Relaxed structures: BiSe

In BiSe, one Bi atom in 18 (site 2 of 3) was replaced by Sb or Pb. All runs used one cell of 36 atoms, in which the atoms and the lattice relaxed.

Sb substituting for Bi (site 2 of 3) in BiSe (P-3m1), 1 in 18, relaxed in PBE+D3(BJ) (GPAW):
{"group": "P31m", "cell": {"a": 7.282, "c": 22.637}, "sites": [["Bi", "1a", 0, 0, 0.4626], ["Bi", "2b", "1/3", "2/3", 0.4603], ["Bi", "2b", "1/3", "2/3", 0.7148], ["Bi", "3c", 0, 0.3334, 0.1201], ["Bi", "3c", 0, 0.334, 0.8785], ["Bi", "3c", 0, 0.6633, 0.541], ["Bi", "3c", 0, 0.6666, 0.2856], ["Sb", "1a", 0, 0, 0.7141], ["Se", "1a", 0, 0, 0.2042], ["Se", "1a", 0, 0, 0.946], ["Se", "2b", "1/3", "2/3", 0.2041], ["Se", "2b", "1/3", "2/3", 0.9461], ["Se", "3c", 0, 0.3224, 0.6464], ["Se", "3c", 0, 0.3331, 0.3552], ["Se", "3c", 0, 0.6666, 0.0526], ["Se", "3c", 0, 0.6674, 0.7947]]}

Pb substituting for Bi (site 2 of 3) in BiSe (P-3m1), 1 in 18, spin-polarized, relaxed in PBE+D3(BJ) (GPAW):
{"group": "P31m", "cell": {"a": 7.252, "c": 22.87}, "sites": [["Bi", "1a", 0, 0, 0.458], ["Bi", "2b", "1/3", "2/3", 0.4606], ["Bi", "2b", "1/3", "2/3", 0.7148], ["Bi", "3c", 0, 0.333, 0.8801], ["Bi", "3c", 0, 0.3335, 0.1192], ["Bi", "3c", 0, 0.6667, 0.2842], ["Bi", "3c", 0, 0.6699, 0.5412], ["Pb", "1a", 0, 0, 0.7153], ["Se", "1a", 0, 0, 0.2037], ["Se", "1a", 0, 0, 0.9486], ["Se", "2b", "1/3", "2/3", 0.2035], ["Se", "2b", "1/3", "2/3", 0.9483], ["Se", "3c", 0, 0.3329, 0.3538], ["Se", "3c", 0, 0.3461, 0.6446], ["Se", "3c", 0, 0.6625, 0.7982], ["Se", "3c", 0, 0.6668, 0.052]]}
